Relaxed structures: MgNi2P2

In MgNi2P2, a fraction x of the P atoms was replaced by As. Every composition used one cell of 10 atoms with 4 of these sites, and the atoms and the lattice relaxed.

MgNi2P2 (Fmmm), relaxed in PBEsol (our DFT code):
{"group": "Fmmm", "cell": {"a": 5.394, "b": 5.41, "c": 8.928}, "sites": [["Mg", "4a", 0, 0, 0], ["Ni", "8f", 0.25, 0.25, 0.25], ["P", "8i", 0, 0, 0.3783]]}

MgNi2P2 (Fmmm), relaxed in optB86b-vdW (VASP):
{"group": "Fmmm", "cell": {"a": 5.43, "b": 5.447, "c": 8.991}, "sites": [["Mg", "4a", 0, 0, 0], ["Ni", "8f", 0.25, 0.25, 0.25], ["P", "8i", 0, 0, 0.3789]]}

MgNi2P2 (Fmmm), relaxed in r2SCAN (our DFT code):
{"group": "Fmmm", "cell": {"a": 5.385, "b": 5.407, "c": 8.999}, "sites": [["Mg", "4a", 0, 0, 0], ["Ni", "8f", 0.25, 0.25, 0.25], ["P", "8i", 0, 0, 0.3792]]}

MgNi2P2 (Fmmm), relaxed in OFR2 (VASP):
{"group": "Fmmm", "cell": {"a": 5.387, "b": 5.408, "c": 8.953}, "sites": [["Mg", "4a", 0, 0, 0], ["Ni", "8f", 0.25, 0.25, 0.25], ["P", "8i", 0, 0, 0.3787]]}

MgNi2P2 (started in Fmmm), relaxed in HSE06 (our DFT code):
{"group": "I4/mmm", "cell": {"a": 3.832, "c": 8.892}, "sites": [["Mg", "2a", 0, 0, 0], ["Ni", "4d", 0, 0.5, 0.25], ["P", "4e", 0, 0, 0.3785]]}

MgNi2P2 (Fmmm), relaxed in HSE12 (our DFT code):
{"group": "Fmmm", "cell": {"a": 5.406, "b": 5.408, "c": 8.87}, "sites": [["Mg", "4a", 0, 0, 0], ["Ni", "8f", 0.25, 0.25, 0.25], ["P", "8i", 0, 0, 0.3786]]}

MgNi2P2 (Fmmm), relaxed in LDA (CP2K):
{"group": "Fmmm", "cell": {"a": 5.373, "b": 5.377, "c": 8.832}, "sites": [["Mg", "4a", 0, 0, 0], ["Ni", "8f", 0.25, 0.25, 0.25], ["P", "8i", 0, 0, 0.3777]]}

MgNi2AsP (Fmm2), relaxed in PBEsol (our DFT code):
{"group": "Fmm2", "cell": {"a": 5.525, "b": 5.531, "c": 9.241}, "sites": [["As", "4a", 0, 0, 0.3791], ["Mg", "4a", 0, 0, 0.0087], ["Ni", "8b", 0.25, 0.25, 0.2414], ["P", "4a", 0, 0, 0.6293]]}

MgNi2AsP (Fmm2), relaxed in optB86b-vdW (VASP):
{"group": "Fmm2", "cell": {"a": 5.562, "b": 5.573, "c": 9.338}, "sites": [["As", "4a", 0, 0, 0.3794], ["Mg", "4a", 0, 0, 0.0099], ["Ni", "8b", 0.25, 0.25, 0.2409], ["P", "4a", 0, 0, 0.629]]}

MgNi2AsP (Fmm2), relaxed in r2SCAN (our DFT code):
{"group": "Fmm2", "cell": {"a": 5.513, "b": 5.521, "c": 9.338}, "sites": [["As", "4a", 0, 0, 0.6203], ["Mg", "4a", 0, 0, 0.9893], ["Ni", "8b", 0.25, 0.25, 0.2591], ["P", "4a", 0, 0, 0.3722]]}

MgNi2AsP (started in Fmm2), relaxed in LDA (CP2K):
{"group": "I4mm", "cell": {"a": 3.879, "c": 9.174}, "sites": [["As", "2a", 0, 0, 0.6201], ["Mg", "2a", 0, 0, 0.9934], ["Ni", "4b", 0, 0.5, 0.2583], ["P", "2a", 0, 0, 0.3699]]}

Mg2Ni4As3P (Amm2), unstable to distortion according to a learned potential, relaxed in r2SCAN (our DFT code):
{"group": "Amm2", "cell": {"a": 5.873, "b": 5.4, "c": 9.359}, "sites": [["As", "2a", 0, 0, 0.3705], ["As", "2a", 0, 0, 0.6338], ["As", "2b", 0.5, 0, 0.1181], ["Mg", "2a", 0, 0, 0.9905], ["Mg", "2b", 0.5, 0, 0.4937], ["Ni", "8f", 0.2692, 0.2445, 0.7553], ["P", "2b", 0.5, 0, 0.8722]]}

MgNi2As2 (Fmmm), relaxed in PBEsol (our DFT code):
{"group": "Fmmm", "cell": {"a": 5.66, "b": 5.712, "c": 9.446}, "sites": [["As", "8i", 0, 0, 0.3714], ["Mg", "4a", 0, 0, 0], ["Ni", "8f", 0.25, 0.25, 0.25]]}

MgNi2As2 (Fmmm), relaxed in r2SCAN (our DFT code):
{"group": "Fmmm", "cell": {"a": 5.637, "b": 5.713, "c": 9.545}, "sites": [["As", "8i", 0, 0, 0.3725], ["Mg", "4a", 0, 0, 0], ["Ni", "8f", 0.25, 0.25, 0.25]]}

MgNi2As2 (Fmmm), relaxed in HSE12 (our DFT code):
{"group": "Fmmm", "cell": {"a": 5.683, "b": 5.709, "c": 9.334}, "sites": [["As", "8i", 0, 0, 0.3716], ["Mg", "4a", 0, 0, 0], ["Ni", "8f", 0.25, 0.25, 0.25]]}
